Relaxed structures: Hf2Zr2CN3

Biaxial strain was applied to Hf2Zr2CN3 in the (010) plane. Positive strain is tensile. Indices refer to the conventional cell of the ordered crystal (Imm2). On the tetragonal axes of the simpler crystal in which C and N aren't told apart, (010) is of the type {100}. The atoms and the rest of the lattice relaxed, so that the only stress is the imposed one.

Hf2Zr2CN3 (Imm2), -2% biaxial strain in the (010) plane, relaxed in PBEsol (VASP):
{"group": "Imm2", "cell": {"a": 4.457, "b": 4.585, "c": 8.942}, "sites": [["C", "2b", 0, 0.5, 0.4974], ["Hf", "2a", 0, 0, 0.4999], ["Hf", "2b", 0, 0.5, 0.2523], ["N", "2a", 0, 0, 0.2529], ["N", "2a", 0, 0, 0.7462], ["N", "2b", 0, 0.5, 0.0035], ["Zr", "2a", 0, 0, 0], ["Zr", "2b", 0, 0.5, 0.7478]]}

Hf2Zr2CN3 (Imm2), -1% biaxial strain in the (010) plane, relaxed in PBEsol (VASP):
{"group": "Imm2", "cell": {"a": 4.502, "b": 4.567, "c": 9.033}, "sites": [["C", "2b", 0, 0.5, 0.4972], ["Hf", "2a", 0, 0, 0.5], ["Hf", "2b", 0, 0.5, 0.2528], ["N", "2a", 0, 0, 0.2529], ["N", "2a", 0, 0, 0.7461], ["N", "2b", 0, 0.5, 0.0038], ["Zr", "2a", 0, 0, 0.9999], ["Zr", "2b", 0, 0.5, 0.7473]]}

Hf2Zr2CN3 (Imm2), +1% biaxial strain in the (010) plane, relaxed in PBEsol (VASP):
{"group": "Imm2", "cell": {"a": 4.534, "b": 4.593, "c": 9.216}, "sites": [["C", "2b", 0, 0.5, 0.0032], ["Hf", "2a", 0, 0, 0.4996], ["Hf", "2b", 0, 0.5, 0.2459], ["N", "2a", 0, 0, 0.2541], ["N", "2a", 0, 0, 0.747], ["N", "2b", 0, 0.5, 0.4957], ["Zr", "2a", 0, 0, 0.0004], ["Zr", "2b", 0, 0.5, 0.7541]]}

Hf2Zr2CN3 (Imm2), +2% biaxial strain in the (010) plane, relaxed in PBEsol (VASP):
{"group": "Imm2", "cell": {"a": 4.519, "b": 4.638, "c": 9.307}, "sites": [["C", "2b", 0, 0.5, 0.0034], ["Hf", "2a", 0, 0, 0.4993], ["Hf", "2b", 0, 0.5, 0.2451], ["N", "2a", 0, 0, 0.2542], ["N", "2a", 0, 0, 0.7471], ["N", "2b", 0, 0.5, 0.4954], ["Zr", "2a", 0, 0, 0.0007], ["Zr", "2b", 0, 0.5, 0.7549]]}

Hf2Zr2CN3 (Imm2), +2% biaxial strain in the (010) plane, other dimensions held, relaxed in PBEsol (VASP):
{"group": "Imm2", "cell": {"a": 4.55, "b": 4.638, "c": 9.307}, "sites": [["C", "2b", 0, 0.5, 0.0033], ["Hf", "2a", 0, 0, 0.4994], ["Hf", "2b", 0, 0.5, 0.2452], ["N", "2a", 0, 0, 0.2543], ["N", "2a", 0, 0, 0.747], ["N", "2b", 0, 0.5, 0.4954], ["Zr", "2a", 0, 0, 0.0005], ["Zr", "2b", 0, 0.5, 0.7549]]}
